Relaxed structures: YGaAl4N6

Biaxial strain was applied to YGaAl4N6 in the (100) plane. Positive strain is tensile. Indices refer to the conventional cell of the ordered crystal (Cm). The atoms and the rest of the lattice relaxed, so that the only stress is the imposed one.

YGaAl4N6 (Cm), +1.5% biaxial strain in the (100) plane, relaxed in PBEsol (VASP):
{"group": "Cm", "cell": {"a": 11.654, "b": 3.274, "c": 7.72, "beta": 104.21}, "sites": [["Al", "2a", 0.0536, 0, 0.6163], ["Al", "2a", 0.2831, 0.5, 0.561], ["Al", "2a", 0.3882, 0, 0.2928], ["Al", "2a", 0.4405, 0, 0.8778], ["Ga", "2a", 0.2265, 0.5, 0.9326], ["N", "2a", 0.0902, 0.5, 0.0305], ["N", "2a", 0.1492, 0.5, 0.6717], ["N", "2a", 0.2748, 0, 0.4298], ["N", "2a", 0.324, 0, 0.0254], ["N", "2a", 0.4265, 0.5, 0.7421], ["N", "2a", 0.4725, 0.5, 0.3661], ["Y", "2a", 0.111, 0, 0.2137]]}

YGaAl4N6 (Cm), +3% biaxial strain in the (100) plane, relaxed in PBEsol (VASP):
{"group": "Cm", "cell": {"a": 11.546, "b": 3.322, "c": 7.836, "beta": 105.67}, "sites": [["Al", "2a", 0.0544, 0, 0.617], ["Al", "2a", 0.281, 0.5, 0.5588], ["Al", "2a", 0.3854, 0, 0.2956], ["Al", "2a", 0.4431, 0, 0.8749], ["Ga", "2a", 0.2305, 0.5, 0.9346], ["N", "2a", 0.0956, 0.5, 0.0322], ["N", "2a", 0.1498, 0.5, 0.6732], ["N", "2a", 0.2702, 0, 0.4281], ["N", "2a", 0.33, 0, 0.0259], ["N", "2a", 0.4279, 0.5, 0.7419], ["N", "2a", 0.4691, 0.5, 0.3689], ["Y", "2a", 0.103, 0, 0.209]]}

YGaAl4N6 (Cm), +4.5% biaxial strain in the (100) plane, relaxed in PBEsol (VASP):
{"group": "Cm", "cell": {"a": 11.287, "b": 3.371, "c": 7.958, "beta": 109.23}, "sites": [["Al", "2a", 0.0568, 0, 0.6185], ["Al", "2a", 0.2749, 0.5, 0.5515], ["Al", "2a", 0.3752, 0, 0.302], ["Al", "2a", 0.453, 0, 0.8664], ["Ga", "2a", 0.2432, 0.5, 0.9411], ["N", "2a", 0.1123, 0.5, 0.0402], ["N", "2a", 0.1524, 0.5, 0.6779], ["N", "2a", 0.2548, 0, 0.4224], ["N", "2a", 0.3516, 0, 0.0321], ["N", "2a", 0.4322, 0.5, 0.7414], ["N", "2a", 0.4574, 0.5, 0.3752], ["Y", "2a", 0.0761, 0, 0.1915]]}

YGaAl4N6 (Cm), +4.5% biaxial strain in the (100) plane, other dimensions held, relaxed in PBEsol (VASP):
{"group": "Cm", "cell": {"a": 11.792, "b": 3.371, "c": 7.949, "beta": 103.99}, "sites": [["Al", "2a", 0.0537, 0, 0.6151], ["Al", "2a", 0.2834, 0.5, 0.5616], ["Al", "2a", 0.3893, 0, 0.2956], ["Al", "2a", 0.4407, 0, 0.8778], ["Ga", "2a", 0.2248, 0.5, 0.9323], ["N", "2a", 0.0891, 0.5, 0.0327], ["N", "2a", 0.1491, 0.5, 0.6723], ["N", "2a", 0.2748, 0, 0.4299], ["N", "2a", 0.3228, 0, 0.0241], ["N", "2a", 0.4268, 0.5, 0.7415], ["N", "2a", 0.4738, 0.5, 0.3659], ["Y", "2a", 0.1118, 0, 0.2113]]}
